Relaxed structures: TiV2Cr

In TiV2Cr, every V atom was replaced by Fe, Nb, Mo or Ta. Each began in the structure of TiV2Cr, and the atoms and the lattice relaxed within its symmetry.

TiV2Cr (P4/mmm), relaxed in WC (GPAW):
{"group": "P4/mmm", "cell": {"a": 2.93, "c": 6.237}, "sites": [["Cr", "1b", 0, 0, 0.5], ["Ti", "1a", 0, 0, 0], ["V", "2h", 0.5, 0.5, 0.2779]]}

TiV2Cr (P4/mmm), relaxed in MS0 (VASP):
{"group": "P4/mmm", "cell": {"a": 2.923, "c": 6.372}, "sites": [["Cr", "1b", 0, 0, 0.5], ["Ti", "1a", 0, 0, 0], ["V", "2h", 0.5, 0.5, 0.2808]]}

TiV2Cr (P4/mmm), relaxed in HSE06 (our DFT code):
{"group": "P4/mmm", "cell": {"a": 2.912, "c": 6.378}, "sites": [["Cr", "1b", 0, 0, 0.5], ["Ti", "1a", 0, 0, 0], ["V", "2h", 0.5, 0.5, 0.2854]]}

TiFe2Cr (P4/mmm), spin-polarized, relaxed in PBEsol (our DFT code):
{"group": "P4/mmm", "cell": {"a": 2.824, "c": 5.839}, "sites": [["Cr", "1b", 0, 0, 0.5], ["Fe", "2h", 0.5, 0.5, 0.265], ["Ti", "1a", 0, 0, 0]]}

TiFe2Cr (P4/mmm), spin-polarized, relaxed in WC (GPAW):
{"group": "P4/mmm", "cell": {"a": 2.837, "c": 5.847}, "sites": [["Cr", "1b", 0, 0, 0.5], ["Fe", "2h", 0.5, 0.5, 0.2646], ["Ti", "1a", 0, 0, 0]]}

TiFe2Cr (P4/mmm), spin-polarized, relaxed in MS0 (VASP) (doubtful):
{"group": "P4/mmm", "cell": {"a": 2.884, "c": 5.844}, "sites": [["Cr", "1b", 0, 0, 0.5], ["Fe", "2h", 0.5, 0.5, 0.2685], ["Ti", "1a", 0, 0, 0]]}

TiNb2Cr (P4/mmm), relaxed in PBEsol (our DFT code):
{"group": "P4/mmm", "cell": {"a": 3.088, "c": 6.553}, "sites": [["Cr", "1b", 0, 0, 0.5], ["Nb", "2h", 0.5, 0.5, 0.2712], ["Ti", "1a", 0, 0, 0]]}

TiNb2Cr (P4/mmm), relaxed in WC (GPAW):
{"group": "P4/mmm", "cell": {"a": 3.092, "c": 6.554}, "sites": [["Cr", "1b", 0, 0, 0.5], ["Nb", "2h", 0.5, 0.5, 0.2711], ["Ti", "1a", 0, 0, 0]]}

TiNb2Cr (P4/mmm), relaxed in MS0 (VASP):
{"group": "P4/mmm", "cell": {"a": 3.091, "c": 6.723}, "sites": [["Cr", "1b", 0, 0, 0.5], ["Nb", "2h", 0.5, 0.5, 0.2764], ["Ti", "1a", 0, 0, 0]]}

TiNb2Cr (P4/mmm), relaxed in HSE06 (our DFT code):
{"group": "P4/mmm", "cell": {"a": 3.088, "c": 6.731}, "sites": [["Cr", "1b", 0, 0, 0.5], ["Nb", "2h", 0.5, 0.5, 0.2783], ["Ti", "1a", 0, 0, 0]]}

TiMo2Cr (P4/mmm), relaxed in PBEsol (our DFT code):
{"group": "P4/mmm", "cell": {"a": 3.038, "c": 6.178}, "sites": [["Cr", "1b", 0, 0, 0.5], ["Mo", "2h", 0.5, 0.5, 0.263], ["Ti", "1a", 0, 0, 0]]}

TiMo2Cr (P4/mmm), relaxed in WC (GPAW):
{"group": "P4/mmm", "cell": {"a": 3.043, "c": 6.188}, "sites": [["Cr", "1b", 0, 0, 0.5], ["Mo", "2h", 0.5, 0.5, 0.263], ["Ti", "1a", 0, 0, 0]]}

TiMo2Cr (P4/mmm), relaxed in MS0 (VASP):
{"group": "P4/mmm", "cell": {"a": 3.054, "c": 6.249}, "sites": [["Cr", "1b", 0, 0, 0.5], ["Mo", "2h", 0.5, 0.5, 0.2666], ["Ti", "1a", 0, 0, 0]]}

TiMo2Cr (P4/mmm), relaxed in HSE06 (our DFT code):
{"group": "P4/mmm", "cell": {"a": 3.031, "c": 6.292}, "sites": [["Cr", "1b", 0, 0, 0.5], ["Mo", "2h", 0.5, 0.5, 0.268], ["Ti", "1a", 0, 0, 0]]}

TiTa2Cr (P4/mmm), relaxed in PBEsol (our DFT code):
{"group": "P4/mmm", "cell": {"a": 3.089, "c": 6.573}, "sites": [["Cr", "1b", 0, 0, 0.5], ["Ta", "2h", 0.5, 0.5, 0.2725], ["Ti", "1a", 0, 0, 0]]}

TiTa2Cr (P4/mmm), relaxed in WC (GPAW):
{"group": "P4/mmm", "cell": {"a": 3.096, "c": 6.582}, "sites": [["Cr", "1b", 0, 0, 0.5], ["Ta", "2h", 0.5, 0.5, 0.2724], ["Ti", "1a", 0, 0, 0]]}

TiTa2Cr (P4/mmm), relaxed in MS0 (VASP):
{"group": "P4/mmm", "cell": {"a": 3.079, "c": 6.708}, "sites": [["Cr", "1b", 0, 0, 0.5], ["Ta", "2h", 0.5, 0.5, 0.2781], ["Ti", "1a", 0, 0, 0]]}

TiTa2Cr (P4/mmm), relaxed in HSE06 (our DFT code):
{"group": "P4/mmm", "cell": {"a": 3.094, "c": 6.751}, "sites": [["Cr", "1b", 0, 0, 0.5], ["Ta", "2h", 0.5, 0.5, 0.2797], ["Ti", "1a", 0, 0, 0]]}

TiNb2Cr (P4/mmm), held on the lattice of TiV2Cr, relaxed in r2SCAN (our DFT code):
{"group": "P4/mmm", "cell": {"a": 2.943, "c": 6.31}, "sites": [["Cr", "1b", 0, 0, 0.5], ["Nb", "2h", 0.5, 0.5, 0.2673], ["Ti", "1a", 0, 0, 0]]}

TiNb2Cr (P4/mmm), held on the lattice of TiV2Cr, relaxed in PBEsol (our DFT code):
{"group": "P4/mmm", "cell": {"a": 2.922, "c": 6.228}, "sites": [["Cr", "1b", 0, 0, 0.5], ["Nb", "2h", 0.5, 0.5, 0.265], ["Ti", "1a", 0, 0, 0]]}

TiNb2Cr (P4/mmm), held on the lattice of TiV2Cr, relaxed in WC (GPAW):
{"group": "P4/mmm", "cell": {"a": 2.93, "c": 6.237}, "sites": [["Cr", "1b", 0, 0, 0.5], ["Nb", "2h", 0.5, 0.5, 0.2652], ["Ti", "1a", 0, 0, 0]]}

TiNb2Cr (P4/mmm), held on the lattice of TiV2Cr, relaxed in MS0 (VASP):
{"group": "P4/mmm", "cell": {"a": 2.923, "c": 6.371}, "sites": [["Cr", "1b", 0, 0, 0.5], ["Nb", "2h", 0.5, 0.5, 0.2695], ["Ti", "1a", 0, 0, 0]]}

TiNb2Cr (P4/mmm), held on the lattice of TiV2Cr, relaxed in HSE06 (our DFT code):
{"group": "P4/mmm", "cell": {"a": 2.912, "c": 6.378}, "sites": [["Cr", "1b", 0, 0, 0.5], ["Nb", "2h", 0.5, 0.5, 0.2714], ["Ti", "1a", 0, 0, 0]]}
